Relaxed structures from a DFT study of interstitial C in ZrO2 (Pca21)

They can include metastable forms and reference structures, such as a clean host or a free molecule. Learned potentials proposed many of the starting structures, and made any amorphous part.

A periodic cell (CO128Zr64, charge +1, atomic moments summing to 0.7 μB), relaxed in r2SCAN:
193
Lattice="0 10.1442 10.1948 0 10.1442 -10.1948 -10.5722 10.1442 0" pbc="T T T"
O -1.225 10.317 -8.899
O -3.87 15.037 -8.914
O -6.498 15.398 -8.912
O -9.136 20.137 -8.903
O -1.935 13.009 -8.392
O -7.207 18.097 -8.42
Zr -0.15 8.959 -7.663
Zr -8.076 16.417 -7.656
Zr -2.818 11.327 -7.638
Zr -5.445 14.027 -7.638
O -1.438 10.321 -6.364
O -4.077 15.025 -6.366
O -6.723 15.387 -6.366
O -9.372 20.095 -6.365
O -0.731 7.936 -5.854
O -8.661 17.421 -5.861
O -3.378 12.314 -5.805
O -6 13.012 -5.81
O -0.726 13.018 -5.818
O -3.354 17.392 -5.802
O -6.013 18.079 -5.841
O -8.65 22.441 -5.789
Zr -2.49 8.957 -5.102
Zr -5.149 11.312 -5.065
Zr -7.776 14.014 -5.092
Zr -2.508 14.028 -5.11
Zr -10.424 16.393 -5.111
Zr -5.142 16.391 -5.097
Zr -7.777 19.101 -5.101
Zr -10.436 21.458 -5.098
O -9.247 24.99 -3.887
O -1.233 5.256 -3.828
O -3.873 9.944 -3.806
O -6.543 10.209 -3.785
O -1.235 10.31 -3.823
O -9.155 15.028 -3.832
O -3.886 15.01 -3.819
O -6.518 15.386 -3.819
O -1.265 15.381 -3.829
O -9.155 20.085 -3.822
O -3.86 20.093 -3.812
O -6.509 20.475 -3.815
O -1.956 7.947 -3.277
O -7.218 12.984 -3.261
O -1.962 13.009 -3.281
O -9.875 17.407 -3.293
O -4.581 17.404 -3.274
O -7.221 18.091 -3.284
O -1.911 18.089 -3.264
O -7.25 23.187 -3.26
O -4.601 12.302 -3.244
O -9.915 22.414 -3.225
Zr -0.167 3.891 -2.567
Zr -0.161 8.953 -2.551
Zr -2.805 11.3 -2.559
Zr -0.237 13.974 -2.561
Zr -8.101 16.399 -2.561
Zr -2.817 16.395 -2.567
Zr -8.104 21.462 -2.557
Zr -2.827 6.261 -2.546
Zr -5.417 8.993 -2.459
Zr -8.119 11.294 -2.518
Zr -5.457 14.028 -2.539
Zr -5.456 19.105 -2.547
O -1.447 5.271 -1.282
O -4.024 9.962 -1.259
O -1.416 10.338 -1.269
O -9.372 15.049 -1.287
O -4.068 15.044 -1.274
O -6.718 15.432 -1.283
O -1.448 15.394 -1.266
O -9.354 20.096 -1.272
O -4.084 20.1 -1.265
O -6.723 20.477 -1.266
O -9.382 25.195 -1.275
O -6.588 10.57 -1.201
O -0.732 2.912 -0.743
O -3.351 7.261 -0.721
O -0.713 7.961 -0.725
O -3.333 12.343 -0.737
O -8.638 12.384 -0.703
O -0.715 13.034 -0.71
O -8.645 17.414 -0.73
O -3.341 17.409 -0.728
O -5.996 18.108 -0.712
O -0.648 18.079 -0.721
O -8.645 22.482 -0.725
O -3.36 22.483 -0.731
O -5.995 23.166 -0.72
O -5.91 8.047 -0.625
O -5.941 13.133 -0.637
Zr -2.504 3.902 -0.011
Zr -5.133 6.271 0.015
Zr -2.477 8.964 0.004
Zr -7.678 9.151 0.003
Zr -10.467 11.395 0.047
Zr -5.075 11.398 0.024
Zr -2.5 14.031 0.006
Zr -7.769 14.056 -0.003
Zr -10.421 16.399 -0.013
Zr -5.126 16.406 -0.013
Zr -7.774 19.103 -0.001
Zr -2.486 19.101 -0.003
Zr -10.414 21.464 -0.014
Zr -5.123 21.464 -0.003
Zr -7.76 24.145 0.026
Zr -10.49 26.501 0.029
O -1.233 5.264 1.271
O -3.853 9.973 1.289
O -1.215 10.336 1.283
O -6.486 10.377 1.311
O -9.162 15.042 1.265
O -3.862 15.047 1.281
O -6.511 15.444 1.278
O -1.216 15.4 1.276
O -9.153 20.109 1.27
O -3.859 20.094 1.286
O -6.502 20.479 1.286
O -9.141 25.198 1.256
O -9.82 27.583 1.713
O -4.57 7.258 1.841
O -1.938 7.957 1.823
O -1.938 13.031 1.834
O -9.868 17.41 1.817
O -4.585 17.416 1.838
O -1.912 18.069 1.804
O -9.857 22.487 1.811
O -4.58 22.477 1.826
O -7.219 23.171 1.827
O -9.866 12.351 1.867
O -4.557 12.359 1.86
O -7.237 13.062 1.867
O -7.238 18.123 1.857
Zr -0.178 3.9 2.543
Zr -2.812 6.262 2.547
Zr -5.448 8.956 2.548
Zr -0.173 8.953 2.533
Zr -5.455 14.057 2.532
Zr -8.101 16.401 2.537
Zr -8.1 21.474 2.533
Zr -8.093 11.341 2.564
Zr -2.797 11.327 2.569
Zr -0.159 14.014 2.561
Zr -2.819 16.411 2.56
Zr -5.455 19.105 2.554
O -1.442 5.242 3.817
O -4.069 9.942 3.836
O -6.718 10.319 3.836
O -1.421 10.322 3.841
O -9.348 15.022 3.802
O -4.077 15.023 3.832
O -6.704 15.408 3.817
O -1.439 15.397 3.819
O -9.35 20.089 3.811
O -4.092 20.094 3.845
O -6.726 20.487 3.835
O -9.363 25.179 3.814
O -0.72 7.936 4.349
O -3.348 12.318 4.399
O -5.996 13.008 4.366
O -0.717 13.026 4.371
O -8.648 17.389 4.387
O -3.382 17.404 4.379
O -6.037 18.098 4.423
O -8.653 22.473 4.354
Zr -7.75 13.981 5.024
Zr -7.815 19.131 5.018
Zr -2.474 8.946 5.114
Zr -5.12 11.308 5.095
Zr -2.494 14.031 5.099
Zr -10.448 16.381 5.069
Zr -5.131 16.398 5.09
Zr -10.423 21.469 5.103
O -6.546 15.374 6.345
O -9.164 20.091 6.34
O -1.199 10.31 6.394
O -3.887 15.039 6.381
O -4.591 12.325 6.927
O -1.942 13.018 6.915
O -9.893 17.284 6.874
O -4.655 17.419 6.948
O -9.856 22.485 6.905
O -7.353 17.959 7.05
Zr -8.169 16.056 7.536
Zr -2.793 11.31 7.65
Zr -0.106 8.92 7.657
Zr -5.441 14.002 7.651
C -8.026 18.541 8.121
O -1.466 10.302 8.935
O -4.096 15.037 8.93
O -6.747 15.389 8.925
O -9.472 20.272 8.978
O -8.495 17.579 9.067

A periodic cell (CO128Zr64, charge +3, atomic moments summing to 0.7 μB), relaxed in r2SCAN:
193
Lattice="0 10.1442 10.1948 0 10.1442 -10.1948 -10.5722 10.1442 0" pbc="T T T"
O -1.219 10.349 -8.919
O -9.127 20.062 -8.927
O -6.438 15.778 -8.838
O -1.955 13.055 -8.355
O -7.08 17.951 -8.384
C -6.136 16.98 -8.233
Zr -0.179 8.99 -7.65
Zr -2.8 11.33 -7.657
Zr -5.43 13.956 -7.556
Zr -8.322 16.302 -7.469
O -1.423 10.349 -6.372
O -4.1 15.077 -6.382
O -9.345 20.106 -6.371
O -6.789 15.334 -6.331
O -3.407 17.465 -5.902
O -0.721 7.971 -5.832
O -3.374 12.359 -5.844
O -5.993 13.004 -5.814
O -0.715 13.035 -5.814
O -8.689 17.419 -5.771
O -6.015 18.153 -5.846
O -8.653 22.495 -5.839
Zr -2.485 8.973 -5.112
Zr -5.12 11.3 -5.092
Zr -2.489 14.019 -5.079
Zr -5.156 16.434 -5.088
Zr -7.768 19.13 -5.078
Zr -10.418 21.482 -5.099
Zr -7.795 14.006 -5.035
Zr -10.481 16.443 -5.026
O -1.227 5.242 -3.803
O -3.87 9.946 -3.811
O -6.508 10.338 -3.822
O -1.232 10.342 -3.816
O -9.153 15.05 -3.795
O -3.868 15.051 -3.836
O -6.501 15.412 -3.805
O -1.217 15.404 -3.821
O -9.161 20.099 -3.818
O -3.85 20.121 -3.798
O -6.515 20.48 -3.821
O -9.15 25.182 -3.809
O -1.92 7.943 -3.305
O -4.57 12.339 -3.278
O -7.206 13.03 -3.259
O -1.939 13.036 -3.266
O -4.566 17.432 -3.309
O -7.22 18.102 -3.29
O -1.921 18.093 -3.29
O -9.863 22.482 -3.277
O -7.222 23.162 -3.282
O -9.883 17.411 -3.228
Zr -2.764 6.238 -2.608
Zr -5.444 8.964 -2.561
Zr -8.094 11.333 -2.57
Zr -0.161 14.038 -2.554
Zr -2.802 16.402 -2.557
Zr -8.098 21.457 -2.571
Zr -0.152 3.88 -2.534
Zr -0.172 8.979 -2.541
Zr -2.815 11.336 -2.549
Zr -5.435 14.045 -2.549
Zr -8.088 16.411 -2.533
Zr -5.441 19.116 -2.546
O -1.417 5.272 -1.262
O -6.699 10.346 -1.285
O -1.427 10.349 -1.266
O -9.349 15.03 -1.256
O -4.059 15.04 -1.279
O -6.707 15.409 -1.266
O -1.415 15.42 -1.274
O -9.359 20.12 -1.272
O -4.065 20.105 -1.265
O -6.712 20.493 -1.275
O -9.347 25.181 -1.261
O -4.067 9.955 -1.249
O -0.71 2.876 -0.721
O -3.343 7.264 -0.749
O -6.007 7.946 -0.736
O -0.728 7.979 -0.709
O -8.639 12.329 -0.728
O -3.357 12.337 -0.711
O -5.99 13.036 -0.717
O -0.707 13.037 -0.722
O -8.644 17.418 -0.711
O -3.355 17.415 -0.74
O -6 18.11 -0.732
O -0.703 18.101 -0.723
O -8.651 22.485 -0.746
O -3.341 22.471 -0.696
O -6.005 23.197 -0.715
O -8.633 27.564 -0.719
Zr -5.019 6.219 -0.272
Zr -7.777 9.002 -0.094
Zr -2.468 3.884 0.004
Zr -2.475 8.987 -0.007
Zr -10.407 11.321 -0.017
Zr -5.121 11.356 -0.005
Zr -7.771 14.043 -0.003
Zr -2.484 14.058 -0.022
Zr -10.413 16.409 -0.006
Zr -5.129 16.411 0
Zr -7.772 19.119 0
Zr -2.487 19.101 0.003
Zr -10.434 21.468 -0.001
Zr -5.122 21.476 -0.019
Zr -7.822 24.12 -0.048
Zr -10.412 26.553 -0.004
O -3.895 4.983 1.218
O -1.21 5.258 1.291
O -3.871 9.946 1.323
O -6.54 10.308 1.277
O -1.233 10.325 1.282
O -9.151 15.034 1.286
O -3.867 15.028 1.272
O -6.511 15.415 1.279
O -1.224 15.419 1.28
O -9.154 20.121 1.275
O -3.869 20.115 1.278
O -6.516 20.522 1.28
O -9.156 25.157 1.301
O -4.866 7.279 1.811
O -2.042 7.937 1.815
O -9.882 12.323 1.814
O -7.227 13.032 1.828
O -1.948 13.034 1.806
O -9.896 17.416 1.828
O -4.581 17.422 1.82
O -7.229 18.122 1.826
O -1.928 18.109 1.827
O -9.853 22.496 1.802
O -4.583 22.492 1.825
O -7.209 23.304 1.807
O -9.837 27.573 1.839
O -4.604 12.306 1.856
Zr -8.131 11.361 2.53
Zr -0.211 14.012 2.539
Zr -5.455 14.051 2.543
Zr -8.101 16.417 2.54
Zr -5.456 19.12 2.54
Zr -8.097 21.496 2.533
Zr -0.156 3.887 2.551
Zr -2.759 6.21 2.576
Zr -0.177 8.959 2.552
Zr -2.788 11.364 2.566
Zr -2.821 16.411 2.55
Zr -5.41 9.246 2.666
O -1.447 5.257 3.83
O -1.443 10.32 3.834
O -6.705 10.403 3.833
O -9.372 15.046 3.833
O -4.092 15.054 3.81
O -6.73 15.423 3.824
O -1.458 15.412 3.84
O -9.363 20.12 3.8
O -4.062 20.11 3.825
O -6.72 20.492 3.82
O -4.059 10.049 3.893
O -9.453 25.173 3.885
O -0.739 13.002 4.336
O -8.645 22.493 4.346
O -0.733 7.944 4.357
O -3.368 12.373 4.372
O -5.995 13.075 4.405
O -8.65 17.422 4.37
O -3.364 17.414 4.394
O -5.994 18.121 4.381
Zr -2.484 8.958 5.116
Zr -2.492 14.041 5.089
Zr -7.791 14.055 5.085
Zr -10.409 16.411 5.104
Zr -5.14 16.409 5.089
Zr -7.771 19.114 5.083
Zr -10.421 21.472 5.084
Zr -5.127 11.415 5.165
O -3.873 15.032 6.338
O -1.209 10.332 6.379
O -6.526 15.417 6.38
O -9.152 20.109 6.359
O -1.927 13.025 6.922
O -9.854 17.408 6.921
O -7.223 18.115 6.926
O -9.844 22.497 6.895
O -4.568 12.339 6.957
O -4.591 17.368 6.986
Zr -0.161 8.957 7.635
Zr -5.48 14.023 7.605
Zr -8.094 16.42 7.641
Zr -2.777 11.329 7.662
O -4.008 14.967 8.834
O -1.409 10.324 8.926
O -6.69 15.396 8.946
O -9.332 20.097 8.905

A periodic cell (CO128Zr64, charge +2), relaxed in r2SCAN:
193
Lattice="0 10.1442 10.1948 0 10.1442 -10.1948 -10.5722 10.1442 0" pbc="T T T"
O -1.262 10.296 -8.967
O -3.842 14.979 -8.923
O -6.49 15.408 -8.91
O -1.521 12.819 -8.38
O -7.239 18.126 -8.346
Zr -0.151 8.958 -7.667
Zr -2.905 11.174 -7.618
Zr -5.436 14.035 -7.648
Zr -8.08 16.398 -7.647
O -1.4 10.365 -6.385
O -4.056 15.03 -6.363
O -6.7 15.397 -6.371
O -9.325 20.078 -6.384
O -3.327 12.331 -5.857
O -3.372 17.426 -5.851
O -0.694 7.967 -5.838
O -5.976 13.028 -5.823
O -8.63 17.388 -5.811
O -5.998 18.09 -5.817
O -8.558 22.438 -5.703
O -0.691 13.19 -5.631
Zr -2.451 8.953 -5.093
Zr -5.123 11.338 -5.089
Zr -7.764 14.035 -5.108
Zr -10.408 16.401 -5.108
Zr -5.128 16.4 -5.092
Zr -7.775 19.082 -5.085
Zr -10.389 21.516 -5.113
Zr -2.511 14.019 -5.028
O -1.222 5.272 -3.83
O -3.855 9.959 -3.833
O -6.496 10.334 -3.817
O -1.207 10.353 -3.835
O -9.15 15.015 -3.815
O -3.88 15.038 -3.798
O -6.513 15.404 -3.812
O -1.224 15.418 -3.787
O -9.161 20.106 -3.834
O -3.863 20.097 -3.828
O -6.505 20.47 -3.822
O -9.123 25.183 -3.771
O -1.921 7.971 -3.281
O -4.578 12.342 -3.285
O -7.226 13.016 -3.28
O -9.864 17.404 -3.271
O -4.575 17.409 -3.274
O -7.235 18.097 -3.251
O -1.928 18.069 -3.309
O -1.973 13.05 -3.207
O -9.869 22.469 -3.244
O -7.2 23.181 -3.232
Zr -0.165 3.887 -2.589
Zr -2.799 6.273 -2.58
Zr -5.443 8.954 -2.551
Zr -0.148 8.976 -2.565
Zr -8.066 11.304 -2.585
Zr -5.449 19.1 -2.554
Zr -8.091 21.468 -2.563
Zr -2.803 11.316 -2.545
Zr -5.466 14.031 -2.54
Zr -0.156 14.033 -2.541
Zr -8.104 16.392 -2.542
Zr -2.81 16.385 -2.543
O -1.419 5.274 -1.282
O -4.06 9.946 -1.277
O -6.703 10.336 -1.262
O -1.415 10.322 -1.282
O -4.083 15.013 -1.264
O -6.731 15.389 -1.263
O -1.427 15.4 -1.256
O -9.339 20.093 -1.282
O -4.069 20.102 -1.277
O -6.702 20.479 -1.277
O -9.374 15.014 -1.245
O -9.346 25.159 -1.25
O -0.785 2.858 -0.845
O -3.347 7.249 -0.722
O -6 7.948 -0.723
O -0.7 7.947 -0.719
O -8.696 12.313 -0.733
O -3.363 12.32 -0.709
O -6.034 13.015 -0.709
O -0.703 13.023 -0.709
O -8.65 17.384 -0.688
O -3.37 17.378 -0.72
O -5.999 18.09 -0.718
O -0.713 18.09 -0.743
O -8.617 22.462 -0.713
O -3.338 22.473 -0.731
O -5.968 23.172 -0.71
O -8.603 27.512 -0.675
Zr -10.467 11.222 -0.335
Zr -2.501 3.931 -0.106
Zr -5.126 6.252 -0.019
Zr -7.774 8.964 0.005
Zr -2.473 8.959 -0.011
Zr -5.123 11.318 -0.006
Zr -7.797 14.01 -0.008
Zr -2.481 14.025 -0.001
Zr -10.418 16.402 0.007
Zr -5.148 16.372 0.002
Zr -7.767 19.111 -0.026
Zr -2.501 19.051 -0.026
Zr -10.403 21.47 -0.008
Zr -5.122 21.464 -0.018
Zr -7.76 24.162 0.01
Zr -10.403 26.537 -0.007
O -9.183 10.113 1.223
O -1.282 5.212 1.297
O -3.86 9.943 1.274
O -6.496 10.318 1.294
O -1.214 10.326 1.263
O -9.198 14.96 1.348
O -3.873 15.013 1.277
O -6.541 15.376 1.282
O -1.213 15.405 1.282
O -3.911 20.036 1.268
O -9.152 20.074 1.269
O -6.51 20.48 1.272
O -9.134 25.172 1.293
C -0.352 2.043 1.545
O -4.594 7.24 1.808
O -1.931 7.95 1.829
O -4.616 12.322 1.835
O -7.334 13 1.844
O -1.937 13.028 1.832
O -4.6 17.371 1.834
O -7.24 18.098 1.821
O -1.946 18.1 1.823
O -9.846 22.475 1.82
O -4.441 22.504 1.802
O -7.171 23.153 1.827
O -9.85 27.579 1.81
O -9.896 17.337 1.878
Zr -2.856 6.284 2.529
Zr -0.156 8.965 2.539
Zr -2.809 11.33 2.532
O -10.086 12.268 2.524
Zr -0.154 14.032 2.542
Zr -2.806 16.388 2.541
Zr -5.479 19.07 2.53
Zr -8.09 21.462 2.539
Zr -5.436 8.946 2.55
Zr -8.013 11.26 2.6
Zr -5.462 14.025 2.553
Zr -8.067 16.413 2.564
Zr -0.16 4.226 2.784
O -4.067 9.959 3.82
O -6.685 10.309 3.836
O -1.423 10.333 3.795
O -4.073 15.023 3.814
O -6.707 15.399 3.839
O -1.42 15.408 3.82
O -9.348 20.113 3.8
O -4.054 20.082 3.813
O -6.693 20.479 3.824
O -9.35 25.176 3.828
O -1.436 5.365 3.876
O -9.305 15.111 3.935
O -0.683 8.001 4.416
O -3.345 12.323 4.371
O -5.984 13.022 4.372
O -0.694 13.037 4.375
O -8.631 17.44 4.382
O -3.337 17.401 4.384
O -5.988 18.091 4.36
O -8.628 22.478 4.378
Zr -2.492 8.973 5.069
Zr -5.116 11.322 5.091
Zr -2.482 14.033 5.072
Zr -5.113 16.397 5.089
Zr -7.752 19.116 5.087
Zr -10.41 21.469 5.072
Zr -7.735 14.029 5.153
Zr -10.398 16.488 5.207
O -1.235 10.337 6.336
O -9.151 20.099 6.33
O -3.853 15.03 6.367
O -6.478 15.399 6.391
O -4.577 12.325 6.915
O -1.944 13.035 6.885
O -4.567 17.405 6.926
O -7.213 18.096 6.921
O -9.834 17.395 6.974
O -9.882 22.428 6.961
Zr -0.189 8.936 7.573
Zr -2.819 11.342 7.602
Zr -5.432 14.023 7.644
Zr -8.048 16.395 7.684
O -1.457 10.26 8.835
O -9.284 19.966 8.828
O -4.034 15.018 8.912
O -6.681 15.386 8.936

A periodic cell (CO64Zr32, charge +2), relaxed in r2SCAN:
97
Lattice="10.5722 0 0 5.2861 -10.1442 0 5.2861 0 -10.1948" pbc="T T T"
Zr 10.748 -8.951 -10.182
Zr 10.759 -3.881 -10.185
Zr 16.022 -3.844 -10.16
Zr 8.103 -1.181 -10.172
Zr 13.392 -1.189 -10.178
Zr 16.009 -9.04 -10.136
Zr 18.792 -6.203 -10.091
O 14.652 -9.969 -8.881
O 19.92 -9.951 -8.919
O 12.025 -5.261 -8.898
O 17.294 -5.262 -8.858
O 9.396 -4.888 -8.887
O 14.649 -4.879 -8.907
O 6.716 -0.169 -8.923
O 12.001 -0.204 -8.91
O 11.276 -7.954 -8.374
O 16.586 -7.965 -8.397
O 13.912 -7.267 -8.38
O 5.997 -2.851 -8.382
O 11.296 -2.888 -8.357
O 8.646 -2.193 -8.369
O 13.927 -2.2 -8.37
O 8.642 -7.262 -8.32
Zr 18.331 -8.987 -7.65
Zr 15.655 -6.286 -7.674
Zr 5.117 -1.167 -7.652
Zr 13.053 -8.96 -7.64
Zr 10.436 -6.273 -7.592
Zr 7.75 -3.853 -7.648
Zr 13.06 -3.896 -7.637
Zr 10.416 -1.216 -7.626
O 9.135 -9.968 -6.375
O 14.418 -9.984 -6.351
O 6.411 -5.222 -6.4
O 9.112 -4.871 -6.378
O 6.499 -0.197 -6.381
O 11.783 -0.213 -6.359
O 11.77 -5.264 -6.303
O 14.396 -4.903 -6.344
O 17.716 -7.993 -5.869
O 12.463 -7.939 -5.854
O 9.775 -7.286 -5.822
O 15.117 -7.287 -5.823
O 7.178 -2.905 -5.819
O 12.478 -2.898 -5.791
O 4.548 -2.186 -5.829
O 9.856 -2.235 -5.823
Zr 7.881 -6.221 -5.353
Zr 10.718 -8.969 -5.145
Zr 15.974 -8.993 -5.101
Zr 13.359 -6.27 -5.073
Zr 5.385 -3.877 -5.074
Zr 10.78 -3.877 -5.06
Zr 8.079 -1.235 -5.12
Zr 13.373 -1.173 -5.112
O 6.655 -5.261 -3.859
O 9.188 -5.151 -3.899
O 14.619 -10.028 -3.813
O 9.295 -9.887 -3.811
O 14.62 -4.901 -3.795
O 6.696 -0.296 -3.831
O 11.95 -0.249 -3.814
O 12.022 -5.282 -3.706
O 8.393 -7.135 -3.403
O 11.349 -8.096 -3.349
O 5.972 -8.002 -3.276
O 11.291 -2.933 -3.259
O 8.69 -2.312 -3.319
O 3.371 -2.155 -3.291
O 13.905 -7.292 -3.244
C 9.338 -6.292 -3.216
O 5.967 -2.899 -3.227
Zr 13.1 -9.086 -2.6
Zr 7.682 -9.075 -2.518
Zr 5.124 -6.275 -2.55
Zr 7.702 -3.885 -2.51
Zr 13.125 -3.842 -2.525
Zr 5.12 -1.158 -2.548
Zr 10.41 -1.237 -2.542
Zr 11.154 -6.57 -2.076
O 9.147 -9.959 -1.258
O 14.44 -9.966 -1.259
O 6.54 -5.283 -1.268
O 3.96 -4.857 -1.251
O 9.229 -4.861 -1.272
O 1.217 -0.172 -1.282
O 6.534 -0.168 -1.264
O 12.049 -5.109 -1.081
O 12.425 -7.819 -0.861
O 7.22 -7.929 -0.774
O 1.92 -2.781 -0.76
O 4.57 -7.27 -0.705
O 7.228 -2.885 -0.726
O 4.602 -2.173 -0.713
O 9.865 -2.169 -0.711
O 9.864 -7.317 -0.64
Zr 8.11 -6.226 -0.019

A periodic cell (CO128Zr64, charge +4), relaxed in r2SCAN:
193
Lattice="0 10.1442 10.1948 0 10.1442 -10.1948 -10.5722 10.1442 0" pbc="T T T"
O -3.877 15.005 -8.965
O -1.229 10.324 -8.924
O -6.512 15.448 -8.929
O -9.186 20.137 -8.887
O -1.943 13.026 -8.377
O -7.087 18.214 -8.308
Zr -2.826 11.33 -7.654
Zr -5.45 14.032 -7.674
Zr -0.166 8.962 -7.644
Zr -8.074 16.399 -7.648
O -1.432 10.329 -6.381
O -4.042 15.041 -6.386
O -6.69 15.426 -6.368
O -9.365 20.142 -6.366
O -3.554 17.582 -6.057
O -8.661 17.444 -5.877
O -0.704 7.946 -5.846
O -3.364 12.317 -5.813
O -0.716 13.027 -5.838
O -5.979 13.054 -5.802
O -8.65 22.476 -5.769
O -6.05 18.058 -5.677
Zr -2.49 8.951 -5.122
Zr -5.131 11.323 -5.115
Zr -7.767 14.027 -5.114
Zr -2.471 14.007 -5.118
Zr -5.12 16.324 -5.08
Zr -10.401 16.405 -5.099
Zr -7.805 19.148 -5.141
Zr -10.442 21.473 -5.083
O -6.53 20.481 -3.901
O -1.213 5.266 -3.828
O -3.88 9.945 -3.832
O -6.54 10.298 -3.832
O -1.24 10.319 -3.833
O -9.142 15.021 -3.814
O -3.889 14.994 -3.835
O -6.509 15.388 -3.816
O -1.244 15.38 -3.823
O -9.167 20.091 -3.833
O -3.879 20.082 -3.813
O -9.166 25.149 -3.834
O -1.932 7.945 -3.297
O -7.216 13.015 -3.259
O -1.939 13.003 -3.294
O -9.855 17.384 -3.266
O -4.558 17.38 -3.302
O -7.25 18.109 -3.27
O -1.935 18.059 -3.317
O -9.888 22.45 -3.251
O -7.229 23.177 -3.278
O -4.591 12.304 -3.238
Zr -8.179 11.279 -2.805
Zr -0.173 3.9 -2.565
Zr -2.786 6.241 -2.567
Zr -5.436 8.897 -2.583
Zr -0.154 8.961 -2.577
Zr -2.78 11.292 -2.598
Zr -5.435 14.03 -2.617
Zr -0.165 14.011 -2.553
Zr -2.806 16.382 -2.559
Zr -5.462 19.102 -2.594
Zr -8.094 21.476 -2.566
Zr -8.082 16.414 -2.549
O -1.411 5.237 -1.28
O -4 9.902 -1.273
O -1.408 10.332 -1.278
O -6.713 10.732 -1.341
O -4.082 14.964 -1.275
O -6.675 15.296 -1.266
O -1.419 15.411 -1.277
O -9.345 20.079 -1.284
O -4.073 20.076 -1.278
O -6.699 20.469 -1.315
O -9.35 25.156 -1.283
O -9.333 14.975 -1.238
O -3.375 7.259 -0.767
O -0.706 7.94 -0.761
O -6.004 18.067 -0.768
O -8.645 27.514 -0.791
O -0.607 2.851 -0.727
O -6.061 8.11 -0.715
O -3.344 12.366 -0.741
O -0.715 13.033 -0.714
O -8.62 17.355 -0.708
O -3.334 17.372 -0.746
O -0.698 18.098 -0.744
O -8.63 22.471 -0.723
O -3.325 22.458 -0.728
O -5.991 23.186 -0.723
O -8.348 12.192 -0.579
O -6.193 12.764 -0.478
C -7.089 11.656 -0.38
Zr -5.131 6.263 -0.066
Zr -2.475 3.863 -0.018
Zr -2.425 8.903 -0.018
Zr -10.466 11.255 0.013
Zr -2.441 14.081 0.009
Zr -10.424 16.409 -0.007
Zr -5.097 16.414 -0.026
Zr -7.765 19.11 -0.031
Zr -2.495 19.086 -0.012
Zr -10.399 21.465 -0.015
Zr -5.12 21.468 -0.028
Zr -7.766 24.18 -0.013
Zr -10.413 26.522 -0.037
Zr -4.74 11.248 0.111
Zr -7.818 14.243 0.125
Zr -7.908 8.765 0.155
O -6.873 10.943 0.805
O -9.141 20.108 1.249
O -6.505 20.482 1.242
O -1.224 5.247 1.263
O -1.217 10.332 1.283
O -3.865 15.029 1.274
O -9.187 15.109 1.318
O -1.203 15.424 1.274
O -6.517 15.46 1.261
O -3.855 20.1 1.266
O -9.15 25.206 1.275
O -3.841 9.91 1.355
O -4.547 7.211 1.715
O -9.69 27.686 1.661
O -1.911 7.915 1.772
O -9.868 12.381 1.774
O -1.924 13.049 1.823
O -9.862 17.434 1.802
O -4.555 17.422 1.785
O -7.223 18.127 1.824
O -1.886 18.076 1.806
O -9.856 22.481 1.833
O -4.592 22.471 1.824
O -7.231 23.203 1.841
O -4.531 12.327 1.872
O -7.309 13.207 1.988
Zr -2.797 6.211 2.484
Zr -0.156 8.96 2.528
Zr -0.144 14.039 2.537
Zr -2.805 16.404 2.545
Zr -5.437 19.118 2.517
Zr -8.086 21.467 2.519
Zr -0.182 3.899 2.553
Zr -8.153 11.426 2.61
Zr -2.732 11.374 2.624
Zr -5.455 14.056 2.564
Zr -8.099 16.466 2.587
Zr -5.205 8.697 2.869
O -6.65 10.279 3.622
O -1.448 5.273 3.826
O -1.399 10.32 3.842
O -9.366 15.034 3.832
O -4.059 15.029 3.82
O -6.693 15.434 3.822
O -1.404 15.414 3.82
O -9.347 20.102 3.782
O -4.073 20.098 3.818
O -6.696 20.491 3.805
O -9.322 25.193 3.811
O -4.005 10.03 3.884
O -0.764 7.925 4.347
O -6 18.091 4.34
O -3.32 12.355 4.411
O -5.99 13.04 4.376
O -0.701 13.027 4.351
O -8.67 17.406 4.379
O -3.359 17.404 4.355
O -8.622 22.442 4.427
Zr -7.744 19.085 5.034
Zr -10.44 21.456 5.044
Zr -2.468 8.963 5.108
Zr -5.122 11.365 5.098
Zr -7.767 14.058 5.083
Zr -2.468 14.062 5.102
Zr -10.441 16.388 5.099
Zr -5.125 16.39 5.067
O -9.207 20.032 6.284
O -1.231 10.326 6.374
O -3.863 15.044 6.362
O -6.51 15.404 6.357
O -4.581 12.325 6.927
O -1.927 13.034 6.937
O -9.878 17.38 6.921
O -4.584 17.407 6.915
O -7.216 18.092 6.897
O -9.874 22.463 6.923
Zr -0.168 8.937 7.636
Zr -2.812 11.315 7.632
Zr -5.452 14.029 7.633
Zr -8.097 16.371 7.585
O -1.433 10.306 8.921
O -4.063 15.024 8.899
O -6.707 15.433 8.906
O -9.321 20.138 8.876
